Relaxed structures: SbOBr

In SbOBr, every Br atom was replaced by Cl or I. Each began in the structure of SbOBr, and the atoms and the lattice relaxed within its symmetry.

SbOBr (P4/nmm), relaxed in LDA (Quantum ESPRESSO):
{"group": "P4/nmm", "origin": 2, "cell": {"a": 3.771, "c": 7.927}, "sites": [["Br", "2c", 0.25, 0.25, 0.3421], ["O", "2a", 0.25, 0.75, 0], ["Sb", "2c", 0.25, 0.25, 0.8477]]}

SbOCl (P4/nmm), relaxed in HSE06+D3 (VASP):
{"group": "P4/nmm", "origin": 2, "cell": {"a": 3.736, "c": 7.721}, "sites": [["Cl", "2c", 0.25, 0.25, 0.3318], ["O", "2a", 0.25, 0.75, 0], ["Sb", "2c", 0.25, 0.25, 0.8421]]}

SbOCl (P4/nmm), relaxed in rev-vdW-DF2 (VASP):
{"group": "P4/nmm", "origin": 2, "cell": {"a": 3.784, "c": 7.459}, "sites": [["Cl", "2c", 0.25, 0.25, 0.3445], ["O", "2a", 0.25, 0.75, 0], ["Sb", "2c", 0.25, 0.25, 0.8346]]}

SbOCl (P4/nmm), relaxed in r2SCAN+D3(BJ) (VASP):
{"group": "P4/nmm", "origin": 2, "cell": {"a": 3.752, "c": 7.486}, "sites": [["Cl", "2c", 0.25, 0.25, 0.3411], ["O", "2a", 0.25, 0.75, 0], ["Sb", "2c", 0.25, 0.25, 0.8372]]}

SbOCl (P4/nmm), relaxed in LDA (Quantum ESPRESSO):
{"group": "P4/nmm", "origin": 2, "cell": {"a": 3.731, "c": 7.243}, "sites": [["Cl", "2c", 0.25, 0.25, 0.3471], ["O", "2a", 0.25, 0.75, 0], ["Sb", "2c", 0.25, 0.25, 0.8316]]}

SbOI (P4/nmm), relaxed in HSE06+D3 (VASP):
{"group": "P4/nmm", "origin": 2, "cell": {"a": 3.852, "c": 9.407}, "sites": [["I", "2c", 0.25, 0.25, 0.3192], ["O", "2a", 0.25, 0.75, 0], ["Sb", "2c", 0.25, 0.25, 0.8746]]}

SbOI (P4/nmm), relaxed in rev-vdW-DF2 (VASP):
{"group": "P4/nmm", "origin": 2, "cell": {"a": 3.903, "c": 9.143}, "sites": [["I", "2c", 0.25, 0.25, 0.3305], ["O", "2a", 0.25, 0.75, 0], ["Sb", "2c", 0.25, 0.25, 0.8696]]}

SbOI (P4/nmm), relaxed in r2SCAN+D3(BJ) (VASP):
{"group": "P4/nmm", "origin": 2, "cell": {"a": 3.873, "c": 9.201}, "sites": [["I", "2c", 0.25, 0.25, 0.3268], ["O", "2a", 0.25, 0.75, 0], ["Sb", "2c", 0.25, 0.25, 0.8718]]}

SbOI (P4/nmm), relaxed in LDA (Quantum ESPRESSO):
{"group": "P4/nmm", "origin": 2, "cell": {"a": 3.843, "c": 8.921}, "sites": [["I", "2c", 0.25, 0.25, 0.3323], ["O", "2a", 0.25, 0.75, 0], ["Sb", "2c", 0.25, 0.25, 0.8678]]}

SbOCl (P4/nmm), held on the lattice of SbOBr, relaxed in HSE06+D3 (VASP):
{"group": "P4/nmm", "origin": 2, "cell": {"a": 3.775, "c": 8.522}, "sites": [["Cl", "2c", 0.25, 0.25, 0.3018], ["O", "2a", 0.25, 0.75, 0], ["Sb", "2c", 0.25, 0.25, 0.8581]]}

SbOCl (P4/nmm), held on the lattice of SbOBr, relaxed in rev-vdW-DF2 (VASP):
{"group": "P4/nmm", "origin": 2, "cell": {"a": 3.825, "c": 8.214}, "sites": [["Cl", "2c", 0.25, 0.25, 0.3161], ["O", "2a", 0.25, 0.75, 0], ["Sb", "2c", 0.25, 0.25, 0.8507]]}

SbOCl (P4/nmm), held on the lattice of SbOBr, relaxed in r2SCAN+D3(BJ) (VASP):
{"group": "P4/nmm", "origin": 2, "cell": {"a": 3.794, "c": 8.225}, "sites": [["Cl", "2c", 0.25, 0.25, 0.313], ["O", "2a", 0.25, 0.75, 0], ["Sb", "2c", 0.25, 0.25, 0.8527]]}

SbOCl (P4/nmm), held on the lattice of SbOBr, relaxed in LDA (Quantum ESPRESSO):
{"group": "P4/nmm", "origin": 2, "cell": {"a": 3.771, "c": 7.926}, "sites": [["Cl", "2c", 0.25, 0.25, 0.3189], ["O", "2a", 0.25, 0.75, 0], ["Sb", "2c", 0.25, 0.25, 0.8472]]}
